Relaxed structures: LiBa3Ta2O9

One point defect at a time was put into LiBa3Ta2O9: O vacancy (next to 1 Li and 1 Ta); Ba vacancy (site 1 of 2); B interstitial. The perfect cell has 30 atoms. Its lattice was held, and the atoms relaxed.

A neutral O vacancy (next to 1 Li and 1 Ta) in LiBa3Ta2O9 (P-3m1), 30-atom cell, relaxed in r2SCAN:
29
Lattice="5.806 0 0 -2.903 5.0281 0 0 0 14.3982" pbc="T T T"
Ba 0.019 3.341 0.937
O 1.554 0.863 1.331
O 2.932 3.251 1.331
O 4.353 0.839 1.427
Ta 2.936 1.657 2.305
Ba -2.881 5.015 3.4
O 1.416 2.535 3.578
O 2.711 0.049 3.768
O 4.216 2.656 3.768
Ta 0.127 3.279 4.668
O -0.183 1.917 5.934
O 1.151 4.228 5.934
Ba 2.995 1.623 6.144
Li 5.751 0.031 7.672
O 1.597 0.822 8.393
O 2.989 3.234 8.393
Ba 0.076 3.308 8.412
O 4.354 0.838 8.569
Ta 2.931 1.66 9.522
O 1.44 2.52 10.713
O 2.884 0.013 10.797
O 4.333 2.524 10.797
Ba -2.887 5.019 10.85
Ta 0.004 3.35 12.021
O 0.026 1.743 13.071
O -1.359 4.137 13.108
O 1.406 4.134 13.071
Ba 2.908 1.673 13.166
Li -2.858 5.002 14.187

A neutral O vacancy (next to 1 Li and 1 Ta) in LiBa3Ta2O9 (P-3m1), 30-atom cell, relaxed in PBEsol:
29
Lattice="5.7627 0 0 -2.8813 4.9906 0 0 0 14.2988" pbc="T T T"
Ba 0.026 3.312 0.92
O 1.533 0.849 1.317
O 2.913 3.239 1.317
O 4.338 0.822 1.409
Ta 2.92 1.641 2.292
Ba -2.85 4.973 3.362
O 1.408 2.514 3.555
O 2.683 0.058 3.752
O 4.173 2.638 3.752
Ta 0.124 3.255 4.649
O -0.191 1.895 5.919
O 1.145 4.209 5.919
Ba 2.976 1.609 6.101
Li 5.702 0.035 7.565
O 1.59 0.803 8.306
O 2.981 3.212 8.306
Ba 0.071 3.286 8.353
O 4.344 0.819 8.524
Ta 2.905 1.65 9.445
O 1.418 2.508 10.623
O 2.849 0.02 10.73
O 4.288 2.513 10.73
Ba -2.871 4.985 10.776
Ta -0.001 3.327 11.939
O 0.031 1.717 12.988
O -1.353 4.108 13.043
O 1.41 4.106 12.988
Ba 2.883 1.663 13.07
Li -2.836 4.965 14.118

A neutral Ba vacancy (site 1 of 2) in LiBa3Ta2O9 (P-3m1), 30-atom cell, relaxed in r2SCAN:
{"group": "P-3m1", "cell": {"a": 5.806, "c": 14.398}, "sites": [["Ba", "1b", 0, 0, 0.5], ["Ba", "2d", "1/3", "2/3", 0.327], ["Ba", "2d", "1/3", "2/3", 0.8318], ["Li", "2c", 0, 0, 0.244], ["O", "3e", 0, 0.5, 0], ["O", "3f", 0, 0.5, 0.5], ["O", "6i", 0.1742, 0.3483, 0.6594], ["O", "6i", 0.18, 0.3599, 0.1624], ["Ta", "2d", "1/3", "2/3", 0.0796], ["Ta", "2d", "1/3", "2/3", 0.587]]}

A neutral Ba vacancy (site 1 of 2) in LiBa3Ta2O9 (P-3m1), 30-atom cell, relaxed in PBEsol:
{"group": "P-3m1", "cell": {"a": 5.763, "c": 14.299}, "sites": [["Ba", "1b", 0, 0, 0.5], ["Ba", "2d", "1/3", "2/3", 0.3266], ["Ba", "2d", "1/3", "2/3", 0.8317], ["Li", "2c", 0, 0, 0.2457], ["O", "3e", 0, 0.5, 0], ["O", "3f", 0, 0.5, 0.5], ["O", "6i", 0.1727, 0.3454, 0.6601], ["O", "6i", 0.179, 0.3579, 0.1638], ["Ta", "2d", "1/3", "2/3", 0.0801], ["Ta", "2d", "1/3", "2/3", 0.5872]]}

A neutral B interstitial in LiBa3Ta2O9 (P-3m1), 30-atom cell, relaxed in r2SCAN:
31
Lattice="5.806 0 0 -2.903 5.0281 0 0 0 14.3982" pbc="T T T"
Li 2.903 4.921 0.012
Ba 0 3.226 1.036
O 1.519 0.68 1.247
O 4.287 0.68 1.247
O 2.903 3.088 1.296
Ta 2.903 1.474 2.303
Ba 2.903 4.804 3.39
O 1.453 2.239 3.613
O 4.353 2.239 3.613
O 0 4.766 3.628
Ta 0 3.008 4.704
Ba 2.903 1.149 5.911
O -1.698 3.902 5.888
O 1.698 3.902 5.888
O 0 1.691 6.034
B 2.903 3.787 6.567
Li 0 0.643 7.612
O 2.903 3.535 7.932
Ba 0 3.481 8.282
O 1.547 1.055 8.457
O 4.259 1.055 8.457
Ta 2.903 1.784 9.556
O -1.454 2.867 10.533
O 1.454 2.867 10.533
Ba 0 0.128 10.843
O 2.903 0.353 10.806
Ta 0 3.465 11.984
O 0 1.829 12.885
O -1.392 4.218 13.001
O 1.392 4.218 13.001
Ba 2.903 1.687 13.313

A neutral B interstitial in LiBa3Ta2O9 (P-3m1), 30-atom cell, relaxed in PBEsol:
31
Lattice="5.7627 0 0 -2.8813 4.9906 0 0 0 14.2988" pbc="T T T"
Ba 0 3.214 1.017
O 1.498 0.676 1.227
O 4.265 0.676 1.227
O 2.881 3.084 1.282
Ta 2.881 1.465 2.287
Ba 2.881 4.776 3.344
O 1.44 2.221 3.595
O 4.323 2.221 3.595
O 0 4.739 3.597
Ta 0 2.998 4.682
O -1.674 3.882 5.829
O 1.674 3.882 5.829
Ba 2.881 1.14 5.874
O 0 1.681 6.016
B 2.881 3.747 6.507
Li 0 0.617 7.558
O 2.881 3.462 7.87
Ba 0 3.451 8.232
O 1.53 1.012 8.404
O 4.233 1.012 8.404
Ta 2.881 1.775 9.487
O -1.437 2.864 10.45
O 1.437 2.864 10.45
Ba 0 0.131 10.785
O 2.881 0.363 10.765
Ta 0 3.447 11.902
O 0 1.803 12.805
O -1.396 4.189 12.929
O 1.396 4.189 12.929
Ba 2.881 1.678 13.232
Li 2.881 4.897 14.287
